Relaxed structures: NbMo7N8

A uniaxial stress strained NbMo7N8 along [0001]. Positive strain is tensile. The atoms and the rest of the lattice relaxed, so that the only stress is the imposed one.

NbMo7N8 (P3m1), relaxed in PBEsol (SIESTA):
{"group": "P3m1", "cell": {"a": 5.71, "c": 5.654}, "sites": [["Mo", "1a", 0, 0, 0.4888], ["Mo", "3d", 0.0167, 0.5083, 0.9917], ["Mo", "3d", 0.5095, 0.019, 0.4917], ["N", "1b", "1/3", "2/3", 0.7237], ["N", "1c", "2/3", "1/3", 0.2245], ["N", "3d", 0.1673, 0.3346, 0.248], ["N", "3d", 0.3352, 0.1676, 0.7445], ["Nb", "1a", 0, 0, 0.9895]]}

NbMo7N8 (P3m1), -1% uniaxial strain along [0001], relaxed in PBE (VASP):
{"group": "P3m1", "cell": {"a": 5.781, "c": 5.629}, "sites": [["Mo", "1a", 0, 0, 0.489], ["Mo", "3d", 0.0211, 0.5105, 0.9917], ["Mo", "3d", 0.5116, 0.0233, 0.4917], ["N", "1b", "1/3", "2/3", 0.7211], ["N", "1c", "2/3", "1/3", 0.2219], ["N", "3d", 0.167, 0.3339, 0.2484], ["N", "3d", 0.3349, 0.1675, 0.7456], ["Nb", "1a", 0, 0, 0.9898]]}

NbMo7N8 (P3m1), -1% uniaxial strain along [0001], relaxed in PBEsol (SIESTA):
{"group": "P3m1", "cell": {"a": 5.729, "c": 5.597}, "sites": [["Mo", "1a", 0, 0, 0.4898], ["Mo", "3d", 0.0182, 0.5091, 0.9915], ["Mo", "3d", 0.5102, 0.0205, 0.4915], ["N", "1b", "1/3", "2/3", 0.7222], ["N", "1c", "2/3", "1/3", 0.2231], ["N", "3d", 0.1673, 0.3345, 0.2482], ["N", "3d", 0.3352, 0.1676, 0.745], ["Nb", "1a", 0, 0, 0.9904]]}

NbMo7N8 (P3m1), -2% uniaxial strain along [0001], relaxed in PBE (VASP):
{"group": "P3m1", "cell": {"a": 5.802, "c": 5.572}, "sites": [["Mo", "1a", 0, 0, 0.4898], ["Mo", "3d", 0.0229, 0.5114, 0.9913], ["Mo", "3d", 0.5124, 0.0249, 0.4914], ["N", "1b", "1/3", "2/3", 0.7196], ["N", "1c", "2/3", "1/3", 0.2203], ["N", "3d", 0.1669, 0.3339, 0.2489], ["N", "3d", 0.3348, 0.1674, 0.7463], ["Nb", "1a", 0, 0, 0.9906]]}

NbMo7N8 (P3m1), -2% uniaxial strain along [0001], relaxed in PBEsol (SIESTA):
{"group": "P3m1", "cell": {"a": 5.749, "c": 5.541}, "sites": [["Mo", "1a", 0, 0, 0.4905], ["Mo", "3d", 0.0202, 0.5101, 0.9911], ["Mo", "3d", 0.5111, 0.0222, 0.4912], ["N", "1b", "1/3", "2/3", 0.7207], ["N", "1c", "2/3", "1/3", 0.2215], ["N", "3d", 0.1673, 0.3345, 0.2488], ["N", "3d", 0.3352, 0.1676, 0.7457], ["Nb", "1a", 0, 0, 0.9912]]}

NbMo7N8 (P3m1), -3% uniaxial strain along [0001], relaxed in PBE (VASP):
{"group": "P3m1", "cell": {"a": 5.824, "c": 5.515}, "sites": [["Mo", "1a", 0, 0, 0.4904], ["Mo", "3d", 0.0248, 0.5124, 0.9908], ["Mo", "3d", 0.5133, 0.0266, 0.4911], ["N", "1b", "1/3", "2/3", 0.718], ["N", "1c", "2/3", "1/3", 0.2186], ["N", "3d", 0.1669, 0.3338, 0.2495], ["N", "3d", 0.3346, 0.1673, 0.7472], ["Nb", "1a", 0, 0, 0.9913]]}

NbMo7N8 (P3m1), -3% uniaxial strain along [0001], relaxed in PBEsol (SIESTA):
{"group": "P3m1", "cell": {"a": 5.77, "c": 5.484}, "sites": [["Mo", "1a", 0, 0, 0.4911], ["Mo", "3d", 0.0222, 0.5111, 0.9907], ["Mo", "3d", 0.512, 0.024, 0.4909], ["N", "1b", "1/3", "2/3", 0.719], ["N", "1c", "2/3", "1/3", 0.2197], ["N", "3d", 0.1672, 0.3345, 0.2494], ["N", "3d", 0.3351, 0.1675, 0.7465], ["Nb", "1a", 0, 0, 0.9918]]}

NbMo7N8 (P3m1), -3% uniaxial strain along [0001], other dimensions held, relaxed in PBE (VASP):
{"group": "P3m1", "cell": {"a": 5.763, "c": 5.515}, "sites": [["Mo", "1a", 0, 0, 0.4907], ["Mo", "3d", 0.0219, 0.511, 0.9909], ["Mo", "3d", 0.5119, 0.0238, 0.4911], ["N", "1b", "1/3", "2/3", 0.7192], ["N", "1c", "2/3", "1/3", 0.2199], ["N", "3d", 0.1671, 0.3341, 0.2491], ["N", "3d", 0.3349, 0.1674, 0.7465], ["Nb", "1a", 0, 0, 0.9914]]}

NbMo7N8 (P3m1), -3% uniaxial strain along [0001], other dimensions held, relaxed in PBEsol (SIESTA):
{"group": "P3m1", "cell": {"a": 5.71, "c": 5.484}, "sites": [["Mo", "1a", 0, 0, 0.4909], ["Mo", "3d", 0.0193, 0.5096, 0.9909], ["Mo", "3d", 0.5106, 0.0212, 0.491], ["N", "1b", "1/3", "2/3", 0.7207], ["N", "1c", "2/3", "1/3", 0.2215], ["N", "3d", 0.1674, 0.3347, 0.2488], ["N", "3d", 0.3352, 0.1676, 0.7458], ["Nb", "1a", 0, 0, 0.9915]]}
